Computed properties of Hg3ZnSe2Te2 (Pm)

The starting structure is that of HgTe (F-43m), with 1/4 of the Hg replaced by Zn and 1/2 of the Te replaced by Se in one ordered arrangement.

Method
VASP relaxed the cell in PBEsol, with PBE PAW potentials (Zn, Se, Te, Hg), a 450 eV cutoff, Gaussian smearing of 0.02 eV. A copy was also relaxed with the machine-learned potential PET-MAD-S 1.6.

Computing times, on virtual CPUs of a shared server
Method | k-points | One run
PBEsol (VASP) | 4×6×4 | 3.3 min on 1 CPU
r2SCAN (VASP) | 4×6×4 | 8.6 min on 2 CPUs
HSE03 (VASP) | 2×4×2 | 6 min on 4 CPUs
PET-MAD-S 1.6 | n/a | under 1 s on 1 CPU
One run is the wall time to compute the 8-atom cell from scratch, at fixed geometry with those k-points, plus any analysis of its bands, orbitals and charges, which differs between methods.

Structure
The crystal is monoclinic (Pm). Its primitive cell in extended XYZ format, in Å:
8
Lattice="7.6141 0 -0.0133 0 4.3795 0 -2.5505 0 7.2097" pbc="T T T"
Zn 3.808 2.19 0.136
Se 2.639 0 0.795
Se 6.211 2.19 0.858
Te 1.288 2.19 4.67
Te 5.06 0 4.499
Hg -0.017 0 0.076
Hg -1.214 2.19 3.506
Hg 2.499 0 3.439

Zn has 3 Se at 2.51 to 2.57 and 1 Te at 2.68 Å.

Properties
Property | PBEsol | PET-MAD-S 1.6
Formation energy (eV/atom) | −0.221 | −0.318
Volume per atom (Å³) | 30.03 | 30.70
Bulk modulus (GPa) | n/a | 43

It has no band gap in PBEsol.

Stability
At 0 K, PBEsol finds a vibration that is very soft or unstable.